Relaxed structures: GaAl2N2As

In GaAl2N2As, one Al atom in 16 (site 3 of 4) was replaced by Zn, Cd or Hg. All runs used one cell of 48 atoms, in which the atoms and the lattice relaxed.

GaAl2N2As (P3m1), relaxed in r2SCAN+D4:
{"group": "P3m1", "cell": {"a": 3.363, "c": 16.879}, "sites": [["Al", "1b", "1/3", "2/3", 0.3221], ["Al", "1b", "1/3", "2/3", 0.683], ["Al", "1b", "1/3", "2/3", 0.9602], ["Al", "1c", "2/3", "1/3", 0.8219], ["As", "1b", "1/3", "2/3", 0.1065], ["As", "1b", "1/3", "2/3", 0.4678], ["Ga", "1c", "2/3", "1/3", 0.1784], ["Ga", "1c", "2/3", "1/3", 0.5392], ["N", "1b", "1/3", "2/3", 0.7952], ["N", "1c", "2/3", "1/3", 0.295], ["N", "1c", "2/3", "1/3", 0.6564], ["N", "1c", "2/3", "1/3", 0.9342]]}

Zn substituting for Al (site 3 of 4) in GaAl2N2As (P3m1), 1 in 16, relaxed in r2SCAN:
{"group": "P3m1", "cell": {"a": 6.737, "c": 17.015}, "sites": [["Al", "1b", "1/3", "2/3", 0.3216], ["Al", "1b", "1/3", "2/3", 0.684], ["Al", "1b", "1/3", "2/3", 0.9581], ["Al", "3d", 0.33, 0.165, 0.9589], ["Al", "3d", 0.3331, 0.1665, 0.3214], ["Al", "3d", 0.3343, 0.1672, 0.685], ["Al", "3d", 0.5029, 0.0059, 0.8225], ["As", "1b", "1/3", "2/3", 0.1071], ["As", "1b", "1/3", "2/3", 0.4664], ["As", "3d", 0.3328, 0.1664, 0.467], ["As", "3d", 0.3345, 0.1673, 0.1077], ["Ga", "1a", 0, 0, 0.1782], ["Ga", "1a", 0, 0, 0.5399], ["Ga", "3d", 0.0002, 0.5001, 0.179], ["Ga", "3d", 0.0006, 0.5003, 0.539], ["N", "1a", 0, 0, 0.2949], ["N", "1a", 0, 0, 0.6543], ["N", "1a", 0, 0, 0.9426], ["N", "1b", "1/3", "2/3", 0.7951], ["N", "3d", 0.0003, 0.5001, 0.2954], ["N", "3d", 0.0007, 0.5003, 0.9351], ["N", "3d", 0.0017, 0.5008, 0.6532], ["N", "3d", 0.3531, 0.1766, 0.7941], ["Zn", "1a", 0, 0, 0.8223]]}

Zn substituting for Al (site 3 of 4) in GaAl2N2As (P3m1), 1 in 16, relaxed in PBEsol:
{"group": "P3m1", "cell": {"a": 6.72, "c": 17.056}, "sites": [["Al", "1b", "1/3", "2/3", 0.3218], ["Al", "1b", "1/3", "2/3", 0.6841], ["Al", "1b", "1/3", "2/3", 0.9568], ["Al", "3d", 0.3304, 0.1652, 0.9569], ["Al", "3d", 0.3331, 0.1665, 0.3216], ["Al", "3d", 0.3336, 0.1668, 0.6852], ["Al", "3d", 0.5024, 0.0048, 0.8219], ["As", "1b", "1/3", "2/3", 0.1061], ["As", "1b", "1/3", "2/3", 0.4665], ["As", "3d", 0.333, 0.1665, 0.467], ["As", "3d", 0.3347, 0.1673, 0.1062], ["Ga", "1a", 0, 0, 0.1791], ["Ga", "1a", 0, 0, 0.5406], ["Ga", "3d", 0.0005, 0.5003, 0.5401], ["Ga", "3d", 0.5, 0.0001, 0.18], ["N", "1a", 0, 0, 0.2952], ["N", "1a", 0, 0, 0.6549], ["N", "1a", 0, 0, 0.9421], ["N", "1b", "1/3", "2/3", 0.7955], ["N", "3d", 0.0003, 0.5001, 0.2958], ["N", "3d", 0.0008, 0.5004, 0.9346], ["N", "3d", 0.0016, 0.5008, 0.6544], ["N", "3d", 0.3512, 0.1756, 0.7947], ["Zn", "1a", 0, 0, 0.822]]}

Zn substituting for Al (site 3 of 4) in GaAl2N2As (P3m1), 1 in 16, relaxed in r2SCAN+D4:
{"group": "P3m1", "cell": {"a": 6.714, "c": 16.959}, "sites": [["Al", "1b", "1/3", "2/3", 0.3216], ["Al", "1b", "1/3", "2/3", 0.684], ["Al", "1b", "1/3", "2/3", 0.9582], ["Al", "3d", 0.3301, 0.1651, 0.9588], ["Al", "3d", 0.3331, 0.1665, 0.3214], ["Al", "3d", 0.3342, 0.1671, 0.6851], ["Al", "3d", 0.5028, 0.0055, 0.8226], ["As", "1b", "1/3", "2/3", 0.1069], ["As", "1b", "1/3", "2/3", 0.4662], ["As", "3d", 0.3328, 0.1664, 0.4668], ["As", "3d", 0.3346, 0.1673, 0.1074], ["Ga", "1a", 0, 0, 0.1782], ["Ga", "1a", 0, 0, 0.5399], ["Ga", "3d", 0.0002, 0.5001, 0.179], ["Ga", "3d", 0.0006, 0.5003, 0.539], ["N", "1a", 0, 0, 0.295], ["N", "1a", 0, 0, 0.6543], ["N", "1a", 0, 0, 0.9427], ["N", "1b", "1/3", "2/3", 0.7952], ["N", "3d", 0.0002, 0.5001, 0.2955], ["N", "3d", 0.0007, 0.5004, 0.9352], ["N", "3d", 0.0016, 0.5008, 0.6533], ["N", "3d", 0.3528, 0.1764, 0.7943], ["Zn", "1a", 0, 0, 0.8223]]}

Cd substituting for Al (site 3 of 4) in GaAl2N2As (P3m1), 1 in 16, relaxed in r2SCAN:
{"group": "P3m1", "cell": {"a": 6.763, "c": 17.109}, "sites": [["Al", "1b", "1/3", "2/3", 0.3222], ["Al", "1b", "1/3", "2/3", 0.6834], ["Al", "1b", "1/3", "2/3", 0.957], ["Al", "3d", 0.3313, 0.1657, 0.9634], ["Al", "3d", 0.3328, 0.1664, 0.3218], ["Al", "3d", 0.3391, 0.1695, 0.6827], ["Al", "3d", 0.5049, 0.0098, 0.8224], ["As", "1b", "1/3", "2/3", 0.1071], ["As", "1b", "1/3", "2/3", 0.4653], ["As", "3d", 0.3322, 0.1661, 0.4666], ["As", "3d", 0.3362, 0.1681, 0.1103], ["Cd", "1a", 0, 0, 0.8203], ["Ga", "1a", 0, 0, 0.1789], ["Ga", "1a", 0, 0, 0.5395], ["Ga", "3d", 0.0016, 0.5008, 0.5374], ["Ga", "3d", 0.0028, 0.5014, 0.1803], ["N", "1a", 0, 0, 0.295], ["N", "1a", 0, 0, 0.6534], ["N", "1a", 0, 0, 0.9514], ["N", "1b", "1/3", "2/3", 0.7947], ["N", "3d", 0.0008, 0.5004, 0.296], ["N", "3d", 0.0028, 0.5014, 0.6507], ["N", "3d", 0.3698, 0.1849, 0.7904], ["N", "3d", 0.5002, 0.0004, 0.9355]]}

Cd substituting for Al (site 3 of 4) in GaAl2N2As (P3m1), 1 in 16, relaxed in PBEsol:
{"group": "P3m1", "cell": {"a": 6.748, "c": 17.14}, "sites": [["Al", "1b", "1/3", "2/3", 0.3222], ["Al", "1b", "1/3", "2/3", 0.6834], ["Al", "1b", "1/3", "2/3", 0.9559], ["Al", "3d", 0.3319, 0.166, 0.9619], ["Al", "3d", 0.3328, 0.1664, 0.3216], ["Al", "3d", 0.338, 0.169, 0.6827], ["Al", "3d", 0.5042, 0.0084, 0.8219], ["As", "1b", "1/3", "2/3", 0.106], ["As", "1b", "1/3", "2/3", 0.4653], ["As", "3d", 0.3323, 0.1662, 0.4665], ["As", "3d", 0.3367, 0.1684, 0.1092], ["Cd", "1a", 0, 0, 0.8207], ["Ga", "1a", 0, 0, 0.1795], ["Ga", "1a", 0, 0, 0.54], ["Ga", "3d", 0.0015, 0.5008, 0.5383], ["Ga", "3d", 0.0031, 0.5016, 0.1812], ["N", "1a", 0, 0, 0.2951], ["N", "1a", 0, 0, 0.6538], ["N", "1a", 0, 0, 0.9513], ["N", "1b", "1/3", "2/3", 0.7951], ["N", "3d", 0.0008, 0.5004, 0.2963], ["N", "3d", 0.0029, 0.5014, 0.6516], ["N", "3d", 0.3682, 0.1841, 0.7909], ["N", "3d", 0.5002, 0.0004, 0.9352]]}

Cd substituting for Al (site 3 of 4) in GaAl2N2As (P3m1), 1 in 16, relaxed in r2SCAN+D4:
{"group": "P3m1", "cell": {"a": 6.741, "c": 17.052}, "sites": [["Al", "1b", "1/3", "2/3", 0.3222], ["Al", "1b", "1/3", "2/3", 0.6833], ["Al", "1b", "1/3", "2/3", 0.9571], ["Al", "3d", 0.3315, 0.1657, 0.9633], ["Al", "3d", 0.3328, 0.1664, 0.3218], ["Al", "3d", 0.3389, 0.1695, 0.6826], ["Al", "3d", 0.5047, 0.0095, 0.8224], ["As", "1b", "1/3", "2/3", 0.1069], ["As", "1b", "1/3", "2/3", 0.4651], ["As", "3d", 0.3322, 0.1661, 0.4664], ["As", "3d", 0.3363, 0.1681, 0.1101], ["Cd", "1a", 0, 0, 0.8204], ["Ga", "1a", 0, 0, 0.1789], ["Ga", "1a", 0, 0, 0.5394], ["Ga", "3d", 0.0016, 0.5008, 0.5374], ["Ga", "3d", 0.0029, 0.5014, 0.1804], ["N", "1a", 0, 0, 0.2951], ["N", "1a", 0, 0, 0.6534], ["N", "1a", 0, 0, 0.9516], ["N", "1b", "1/3", "2/3", 0.7948], ["N", "3d", 0.0007, 0.5004, 0.2961], ["N", "3d", 0.0028, 0.5014, 0.6508], ["N", "3d", 0.3696, 0.1848, 0.7905], ["N", "3d", 0.5002, 0.0004, 0.9356]]}

Hg substituting for Al (site 3 of 4) in GaAl2N2As (P3m1), 1 in 16, relaxed in r2SCAN:
{"group": "P3m1", "cell": {"a": 6.763, "c": 17.157}, "sites": [["Al", "1b", "1/3", "2/3", 0.3225], ["Al", "1b", "1/3", "2/3", 0.6828], ["Al", "1b", "1/3", "2/3", 0.9574], ["Al", "3d", 0.3323, 0.1662, 0.9646], ["Al", "3d", 0.3328, 0.1664, 0.3218], ["Al", "3d", 0.338, 0.169, 0.6818], ["Al", "3d", 0.5044, 0.0088, 0.8224], ["As", "1b", "1/3", "2/3", 0.1073], ["As", "1b", "1/3", "2/3", 0.465], ["As", "3d", 0.3329, 0.1664, 0.466], ["As", "3d", 0.3368, 0.1684, 0.111], ["Ga", "1a", 0, 0, 0.179], ["Ga", "1a", 0, 0, 0.5382], ["Ga", "3d", 0.0018, 0.5009, 0.537], ["Ga", "3d", 0.0033, 0.5016, 0.1808], ["Hg", "1a", 0, 0, 0.8229], ["N", "1a", 0, 0, 0.2948], ["N", "1a", 0, 0, 0.6515], ["N", "1a", 0, 0, 0.9562], ["N", "1b", "1/3", "2/3", 0.7942], ["N", "3d", 0.001, 0.5005, 0.296], ["N", "3d", 0.0032, 0.5016, 0.6499], ["N", "3d", 0.3746, 0.1873, 0.7891], ["N", "3d", 0.5003, 0.0007, 0.9355]]}

Hg substituting for Al (site 3 of 4) in GaAl2N2As (P3m1), 1 in 16, relaxed in PBEsol:
{"group": "P3m1", "cell": {"a": 6.746, "c": 17.195}, "sites": [["Al", "1b", "1/3", "2/3", 0.3224], ["Al", "1b", "1/3", "2/3", 0.6829], ["Al", "1b", "1/3", "2/3", 0.9564], ["Al", "3d", 0.3328, 0.1664, 0.3216], ["Al", "3d", 0.3329, 0.1664, 0.9631], ["Al", "3d", 0.3371, 0.1685, 0.6819], ["Al", "3d", 0.5037, 0.0074, 0.822], ["As", "1b", "1/3", "2/3", 0.1062], ["As", "1b", "1/3", "2/3", 0.465], ["As", "3d", 0.333, 0.1665, 0.4659], ["As", "3d", 0.3374, 0.1687, 0.1099], ["Ga", "1a", 0, 0, 0.1796], ["Ga", "1a", 0, 0, 0.5389], ["Ga", "3d", 0.0017, 0.5009, 0.538], ["Ga", "3d", 0.0036, 0.5018, 0.1816], ["Hg", "1a", 0, 0, 0.8232], ["N", "1a", 0, 0, 0.2949], ["N", "1a", 0, 0, 0.6519], ["N", "1a", 0, 0, 0.9562], ["N", "1b", "1/3", "2/3", 0.7946], ["N", "3d", 0.001, 0.5005, 0.2963], ["N", "3d", 0.0032, 0.5016, 0.6508], ["N", "3d", 0.373, 0.1865, 0.7896], ["N", "3d", 0.5003, 0.0006, 0.9352]]}

Hg substituting for Al (site 3 of 4) in GaAl2N2As (P3m1), 1 in 16, relaxed in r2SCAN+D4:
{"group": "P3m1", "cell": {"a": 6.74, "c": 17.102}, "sites": [["Al", "1b", "1/3", "2/3", 0.3225], ["Al", "1b", "1/3", "2/3", 0.6828], ["Al", "1b", "1/3", "2/3", 0.9575], ["Al", "3d", 0.3325, 0.1663, 0.9646], ["Al", "3d", 0.3328, 0.1664, 0.3218], ["Al", "3d", 0.3379, 0.1689, 0.6818], ["Al", "3d", 0.5042, 0.0084, 0.8224], ["As", "1b", "1/3", "2/3", 0.107], ["As", "1b", "1/3", "2/3", 0.4648], ["As", "3d", 0.3329, 0.1664, 0.4658], ["As", "3d", 0.3369, 0.1684, 0.1108], ["Ga", "1a", 0, 0, 0.1791], ["Ga", "1a", 0, 0, 0.5381], ["Ga", "3d", 0.0018, 0.5009, 0.537], ["Ga", "3d", 0.0034, 0.5017, 0.1809], ["Hg", "1a", 0, 0, 0.8231], ["N", "1a", 0, 0, 0.2949], ["N", "1a", 0, 0, 0.6515], ["N", "1a", 0, 0, 0.9565], ["N", "1b", "1/3", "2/3", 0.7943], ["N", "3d", 0.001, 0.5005, 0.2961], ["N", "3d", 0.0032, 0.5016, 0.65], ["N", "3d", 0.3745, 0.1872, 0.7892], ["N", "3d", 0.5003, 0.0006, 0.9356]]}
